Relaxed structures: Ge3C

The outermost plane of Ge on both faces of a (11-20) film of Ge3C was replaced by Si or Sn. The film has 32 atoms in its cell. They relaxed, at the in-plane lattice that an earlier step gave it.

A (11-20) film of Ge3C, about 7 Å thick ({110} on the underlying cubic axes), relaxed in PBEsol:
32
Lattice="12.2438 -0.0002 0 -1.0741 6.1891 0 0 0 18.44" pbc="T T F"
Ge 10.5 2.54 5.792
Ge 0.669 3.649 5.792
Ge 2.053 1.747 6.581
Ge 9.117 4.442 6.581
Ge 7.451 0.16 6.795
Ge 3.719 6.029 6.795
C 3.866 1.529 7.129
C 7.304 4.66 7.129
Ge 1.202 0.102 8.173
Ge 9.699 1.962 8.172
Ge 1.47 4.227 8.172
Ge 9.968 6.086 8.173
C 7.773 1.452 8.354
Ge 4.369 2.881 8.444
Ge 6.801 3.308 8.444
C 3.397 4.736 8.354
Ge 7.338 0.214 9.996
Ge 3.832 5.975 9.996
C 3.934 1.642 10.086
C 7.236 4.547 10.086
Ge 2.007 1.132 10.268
Ge 10.505 2.992 10.267
Ge 0.665 3.197 10.267
Ge 9.162 5.057 10.268
C 7.841 1.565 11.311
C 3.329 4.623 11.311
Ge 4.256 2.935 11.645
Ge 6.914 3.254 11.645
Ge 9.654 1.347 11.859
Ge 1.516 4.842 11.859
Ge 1.206 0.554 12.648
Ge 9.963 5.635 12.648

A (11-20) film of Ge3C, about 7 Å thick ({110} on the underlying cubic axes), relaxed in r2SCAN:
32
Lattice="12.2438 -0.0002 0 -1.0741 6.1891 0 0 0 18.44" pbc="T T F"
Ge 10.489 2.574 5.772
Ge 0.68 3.615 5.772
Ge 2.05 1.735 6.59
Ge 9.12 4.454 6.59
Ge 7.456 0.14 6.785
Ge 3.714 6.048 6.785
C 3.873 1.551 7.094
C 7.297 4.638 7.094
Ge 9.714 1.929 8.15
Ge 1.456 4.26 8.15
Ge 1.194 0.123 8.201
Ge 9.976 6.066 8.201
C 7.779 1.43 8.343
C 3.391 4.759 8.343
Ge 4.368 2.889 8.422
Ge 6.802 3.3 8.422
Ge 7.339 0.205 10.018
Ge 3.831 5.984 10.018
C 3.928 1.664 10.097
C 7.242 4.525 10.097
Ge 10.513 2.971 10.239
Ge 0.657 3.218 10.239
Ge 1.993 1.166 10.29
Ge 9.177 5.023 10.29
C 7.834 1.543 11.346
C 3.336 4.646 11.346
Ge 4.251 2.954 11.655
Ge 6.919 3.235 11.655
Ge 9.657 1.36 11.85
Ge 1.513 4.829 11.85
Ge 1.218 0.521 12.668
Ge 9.952 5.668 12.668

A (11-20) film of Ge3C, about 7 Å thick ({110} on the underlying cubic axes), with Si for the outermost Ge, relaxed in PBEsol:
32
Lattice="12.2438 -0.0002 0 -1.0741 6.1891 0 0 0 19.8672" pbc="T T F"
Si 10.553 2.655 6.626
Si 0.616 3.534 6.626
Ge 2.015 1.686 7.319
Ge 9.154 4.503 7.319
Ge 7.366 0.069 7.75
C 3.882 1.579 7.75
C 7.288 4.61 7.75
Ge 3.804 6.12 7.75
Ge 1.186 0.061 8.899
Ge 9.757 2.004 8.88
Ge 1.412 4.184 8.88
Ge 9.984 6.127 8.899
C 7.835 1.498 9.056
Ge 4.365 2.874 9.12
Ge 6.804 3.315 9.12
C 3.335 4.691 9.056
Ge 7.341 0.221 10.747
Ge 3.828 5.968 10.747
C 3.872 1.596 10.812
C 7.298 4.593 10.812
Ge 1.95 1.09 10.988
Ge 10.521 3.033 10.969
Ge 0.649 3.156 10.969
Ge 9.22 5.099 10.988
C 7.825 1.515 12.117
Ge 4.341 3.025 12.118
Ge 6.828 3.164 12.118
C 3.345 4.674 12.117
Ge 9.691 1.408 12.548
Ge 1.478 4.781 12.548
Si 1.153 0.439 13.241
Si 10.016 5.75 13.241

A (11-20) film of Ge3C, about 7 Å thick ({110} on the underlying cubic axes), with Si for the outermost Ge, relaxed in r2SCAN:
32
Lattice="12.2438 -0.0002 0 -1.0741 6.1891 0 0 0 19.8672" pbc="T T F"
Si 10.537 2.689 6.6
Si 0.633 3.5 6.6
Ge 2.007 1.661 7.325
Ge 9.163 4.528 7.325
C 3.889 1.587 7.712
C 7.281 4.602 7.712
Ge 7.356 0.048 7.785
Ge 3.814 6.141 7.785
Ge 1.182 0.071 8.926
Ge 9.779 1.993 8.852
Ge 1.391 4.196 8.852
Ge 9.987 6.118 8.926
C 7.849 1.498 9.029
C 3.32 4.69 9.029
Ge 4.364 2.878 9.079
Ge 6.806 3.311 9.079
Ge 7.343 0.217 10.788
C 3.857 1.596 10.838
C 7.312 4.593 10.838
Ge 3.827 5.972 10.788
Ge 10.524 3.024 10.941
Ge 0.645 3.165 10.941
Ge 1.928 1.102 11.015
Ge 9.242 5.087 11.015
Ge 4.351 3.046 12.082
Ge 6.819 3.143 12.082
C 7.818 1.508 12.156
C 3.352 4.681 12.156
Ge 9.7 1.433 12.543
Ge 1.47 4.756 12.543
Si 1.17 0.405 13.268
Si 10 5.784 13.268

A (11-20) film of Ge3C, about 7 Å thick ({110} on the underlying cubic axes), with Sn for the outermost Ge, relaxed in PBEsol:
32
Lattice="12.2438 -0.0002 0 -1.0741 6.1891 0 0 0 19.8672" pbc="T T F"
Sn 10.34 2.356 6.241
Sn 0.829 3.833 6.241
Ge 2.147 1.716 7.217
Ge 9.022 4.473 7.217
Ge 7.473 0.237 7.458
Ge 3.697 5.952 7.458
C 3.912 1.473 7.883
C 7.258 4.716 7.883
Ge 1.219 0.088 8.832
Ge 9.95 6.101 8.832
Ge 9.677 2.01 8.906
Ge 1.493 4.179 8.906
C 7.758 1.498 9.083
C 3.411 4.691 9.083
Ge 4.382 2.844 9.191
Ge 6.787 3.345 9.191
Ge 7.324 0.251 10.676
Ge 3.845 5.938 10.676
C 3.949 1.596 10.785
C 7.221 4.593 10.785
Ge 2.03 1.084 10.961
Ge 10.488 3.006 11.035
Ge 0.682 3.183 11.035
Ge 9.14 5.104 10.961
C 7.795 1.621 11.984
C 3.375 4.568 11.984
Ge 4.234 2.857 12.409
Ge 6.936 3.332 12.409
Ge 9.56 1.378 12.651
Ge 1.61 4.811 12.651
Sn 1.366 0.738 13.626
Sn 9.803 5.451 13.626

A (11-20) film of Ge3C, about 7 Å thick ({110} on the underlying cubic axes), with Sn for the outermost Ge, relaxed in r2SCAN:
32
Lattice="12.2438 -0.0002 0 -1.0741 6.1891 0 0 0 19.8672" pbc="T T F"
Sn 10.32 2.415 6.194
Sn 0.85 3.774 6.194
Ge 2.14 1.697 7.241
Ge 9.029 4.492 7.241
Ge 7.461 0.206 7.458
Ge 3.709 5.983 7.458
C 3.923 1.499 7.848
C 7.247 4.69 7.848
Ge 1.208 0.114 8.881
Ge 9.691 1.964 8.871
Ge 1.478 4.225 8.871
Ge 9.961 6.075 8.881
C 7.764 1.471 9.072
C 3.405 4.718 9.072
Ge 4.382 2.856 9.172
Ge 6.788 3.333 9.172
Ge 7.325 0.239 10.695
Ge 3.845 5.95 10.695
C 3.942 1.624 10.796
C 7.227 4.565 10.796
Ge 2.016 1.13 10.996
Ge 10.498 2.981 10.986
Ge 0.671 3.208 10.986
Ge 9.154 5.058 10.996
C 7.784 1.595 12.019
C 3.386 4.593 12.019
Ge 4.246 2.888 12.41
Ge 6.924 3.3 12.41
Ge 9.567 1.398 12.626
Ge 1.603 4.791 12.626
Sn 1.387 0.68 13.673
Sn 9.782 5.509 13.673
